Relaxed structures: Nb4Ir5Zn

Films of Nb4Ir5Zn were cut with (110) or (101) faces. Each has the bulk's composition, and bare surfaces. Indices refer to the conventional cell of the ordered crystal (P4/mmm). On the tetragonal axes of the simpler crystal in which Zn and Nb aren't told apart, (110) is of the type {110} and (101) is of the type {501}. The in-plane lattice was held at the bulk's, and all atoms relaxed.

Nb4Ir5Zn (P4/mmm), relaxed in PBEsol:
{"group": "P4/mmm", "cell": {"a": 2.854, "c": 18.6}, "sites": [["Ir", "1c", 0.5, 0.5, 0], ["Ir", "2h", 0.5, 0.5, 0.2062], ["Ir", "2h", 0.5, 0.5, 0.4092], ["Nb", "2g", 0, 0, 0.1031], ["Nb", "2g", 0, 0, 0.3101], ["Zn", "1b", 0, 0, 0.5]]}

The (110) surface of Nb4Ir5Zn (P4/mmm), 8.1 Å film, relaxed in r2SCAN:
40
Lattice="18.5947 0 0 0 4.0709 0 0 0 19.0553" pbc="T T F"
Zn 9.297 2.035 6.027
Nb 6.096 2.035 6.374
Nb 12.499 2.035 6.374
Ir 7.669 0 6.517
Ir 10.926 0 6.517
Nb 2.262 2.035 6.478
Nb 16.333 2.035 6.478
Ir 3.829 0 6.631
Ir 14.766 0 6.631
Ir 0 0 6.672
Nb 1.893 0 8.522
Nb 5.822 0 8.483
Zn 9.297 0 8.523
Nb 12.773 0 8.483
Nb 16.701 0 8.522
Ir 0 2.035 8.471
Ir 7.624 2.035 8.493
Ir 10.97 2.035 8.493
Ir 3.872 2.035 8.558
Ir 14.722 2.035 8.558
Ir 3.872 0 10.497
Ir 14.722 0 10.497
Nb 1.893 2.035 10.533
Zn 9.297 2.035 10.532
Nb 16.701 2.035 10.533
Ir 0 0 10.584
Ir 7.624 0 10.562
Ir 10.97 0 10.562
Nb 5.822 2.035 10.572
Nb 12.773 2.035 10.572
Ir 0 2.035 12.383
Ir 3.829 2.035 12.424
Ir 14.766 2.035 12.424
Ir 7.669 2.035 12.539
Ir 10.926 2.035 12.539
Nb 2.262 0 12.577
Nb 16.333 0 12.577
Nb 6.096 0 12.681
Nb 12.499 0 12.681
Zn 9.297 0 13.028

The (110) surface of Nb4Ir5Zn (P4/mmm), 8.1 Å film, relaxed in PBEsol:
40
Lattice="18.5995 0 0 0 4.0368 0 0 0 19.0553" pbc="T T F"
Zn 9.3 2.018 6.128
Ir 7.634 0 6.545
Ir 10.965 0 6.545
Nb 2.159 2.018 6.545
Nb 6.025 2.018 6.458
Nb 12.575 2.018 6.458
Nb 16.44 2.018 6.545
Ir 3.804 0 6.646
Ir 14.795 0 6.646
Ir 0 0 6.666
Nb 1.897 0 8.542
Nb 5.8 0 8.511
Zn 9.3 0 8.509
Nb 12.8 0 8.511
Nb 16.703 0 8.542
Ir 0 2.018 8.483
Ir 7.627 2.018 8.513
Ir 10.972 2.018 8.513
Ir 3.867 2.018 8.555
Ir 14.733 2.018 8.555
Ir 3.867 0 10.501
Ir 7.627 0 10.542
Ir 10.972 0 10.542
Ir 14.733 0 10.501
Nb 1.897 2.018 10.513
Nb 5.8 2.018 10.545
Zn 9.3 2.018 10.546
Nb 12.8 2.018 10.545
Nb 16.703 2.018 10.513
Ir 0 0 10.573
Ir 0 2.018 12.389
Ir 3.804 2.018 12.41
Ir 14.795 2.018 12.41
Nb 2.159 0 12.51
Nb 16.44 0 12.51
Ir 7.634 2.018 12.51
Ir 10.965 2.018 12.51
Nb 6.025 0 12.597
Nb 12.575 0 12.597
Zn 9.3 0 12.927

The (101) surface of Nb4Ir5Zn (P4/mmm), 8.5 Å film, relaxed in r2SCAN:
30
Lattice="18.8162 0 0 0 2.8785 0 0 0 20.9522" pbc="T T F"
Nb 1.808 0 6.668
Ir 11.206 1.439 6.658
Nb 5.73 0 7.271
Ir 14.777 1.439 7.303
Zn 9.207 0 7.509
Ir 18.571 1.439 7.69
Ir 3.587 1.439 8.103
Nb 12.705 0 8.178
Ir 7.422 1.439 8.725
Nb 16.485 0 8.751
Nb 1.457 0 9.271
Ir 10.66 1.439 9.357
Nb 5.3 0 9.847
Ir 14.378 1.439 9.989
Zn 8.759 0 10.476
Ir 18.167 1.439 10.476
Ir 3.139 1.439 10.963
Nb 12.218 0 11.105
Ir 6.858 1.439 11.595
Nb 16.06 0 11.681
Nb 1.032 0 12.201
Ir 10.096 1.439 12.227
Nb 4.813 0 12.774
Ir 13.93 1.439 12.849
Ir 17.762 1.439 13.263
Zn 8.311 0 13.443
Ir 2.741 1.439 13.65
Nb 11.788 0 13.681
Nb 15.709 0 14.284
Ir 6.311 1.439 14.295

The (101) surface of Nb4Ir5Zn (P4/mmm), 8.5 Å film, relaxed in PBEsol:
30
Lattice="18.8173 0 0 0 2.8544 0 0 0 20.9522" pbc="T T F"
Nb 1.827 0 6.697
Ir 11.139 1.427 6.691
Nb 5.69 0 7.292
Ir 14.781 1.427 7.295
Zn 9.135 0 7.528
Ir 18.608 1.427 7.718
Nb 12.715 0 8.165
Ir 3.576 1.427 8.163
Nb 16.497 0 8.744
Ir 7.369 1.427 8.772
Nb 1.459 0 9.32
Ir 10.65 1.427 9.344
Nb 5.279 0 9.898
Ir 14.383 1.427 9.958
Zn 8.759 0 10.476
Ir 18.168 1.427 10.476
Ir 3.135 1.427 10.995
Nb 12.239 0 11.054
Nb 16.059 0 11.632
Ir 6.868 1.427 11.608
Nb 1.021 0 12.209
Ir 10.149 1.427 12.18
Nb 4.803 0 12.787
Ir 13.942 1.427 12.789
Ir 17.728 1.427 13.234
Zn 8.383 0 13.424
Nb 11.828 0 13.66
Ir 2.737 1.427 13.657
Nb 15.691 0 14.256
Ir 6.379 1.427 14.261
